Computed properties of KInBa2Br6 (R3)

KInBa2Br6 was modelled from KTlPb2Br6 (R3) by replacing Pb by Ba, then replacing Tl by In.

The geometry is from HSE06 (VASP, 520 eV cutoff) under symmetry constraints. Single-point runs followed with revTPSS (VASP). Values from r2SCAN (VASP) and the machine-learned potential PET-OMAD-S follow a separate relaxation.

Computing times, on virtual CPUs of a shared Intel Xeon server
Method | k-points | One run
HSE06 (VASP) | 2×2×2 | not given
r2SCAN (VASP) | 4×4×4 | not given
revTPSS (VASP) | 4×4×4 | not given
TASK (GPAW) | 4×4×4 | 6.9 min on 2 CPUs
SCAN0 (VASP) | 2×2×2 | not given
PET-OMAD-S | n/a | under 1 s on 1 CPU
One run is the wall time to compute the 10-atom cell from scratch, at fixed geometry with those k-points, plus any analysis of its bands, orbitals and charges, which differs between methods. Semilocal runs correct the energies, forces and stresses of HSE06 (VASP) for a coarse k-mesh, and a single run's time leaves them out.

The formation energy's elemental references include the Br2 molecule. The HSE06 k-mesh is coarse, which can put its gap about 0.05 eV off.

Band gap (eV): HSE06 gives 4.53, r2SCAN gives 3.95, revTPSS gives 3.91
Formation energy (eV/atom): HSE06 gives −2.004, r2SCAN gives −2.122, PET-OMAD-S gives −1.858
Volume per atom (Å³): HSE06 gives 43.47, r2SCAN gives 42.59, PET-OMAD-S gives 40.90
Bulk modulus (GPa): PET-OMAD-S gives 14
Harmonic-mean electron mass (m_e): r2SCAN gives 1.259
Harmonic-mean hole mass (m_e): r2SCAN gives 4.49

In HSE06 the gap is direct; the valence edge is mainly Br p and In s. Local-orbital BLYP in the program SIESTA disagrees on the harmonic-mean hole mass, giving 6.09 m_e.

At 0 K, PET-OMAD-S finds no imaginary vibration in a supercell of 80 atoms.

Trigonal, R3 (No. 146, hexagonal axes), with a = 8.340 Å, c = 21.652 Å
K 3a (0, 0, 0.9940)
Br 9b (0.3642, 0.3098, 0.2181), 9b (0.0336, 0.3833, 0.0526)
In 3a (0, 0, 0.4923)
Ba 3a (0, 0, 0.2859), 3a (0, 0, 0.7860)

K has 6 Br at 3.32 to 3.39 Å; Ba has 6 Br at 3.20 to 3.26 Å; In has 6 Br at 3.35 to 3.37 Å.